Relaxed structures: Bi

The crystal structure of Bi was changed from C2/m to bcc or P21/m. The composition was held, and the atoms and the lattice relaxed within each structure's symmetry.

Bi (C2/m), unstable to distortion according to a learned potential, relaxed in PBEsol (VASP):
{"group": "C2/m", "cell": {"a": 6.959, "b": 6.28, "c": 3.305, "beta": 116.2}, "sites": [["Bi", "4i", 0.249, 0, 0.3834]]}

Bi (C2/m), unstable to distortion according to a learned potential, relaxed in r2SCAN+D3(BJ) (VASP):
{"group": "C2/m", "cell": {"a": 6.987, "b": 6.307, "c": 3.318, "beta": 116.2}, "sites": [["Bi", "4i", 0.2499, 0.5, 0.6153]]}
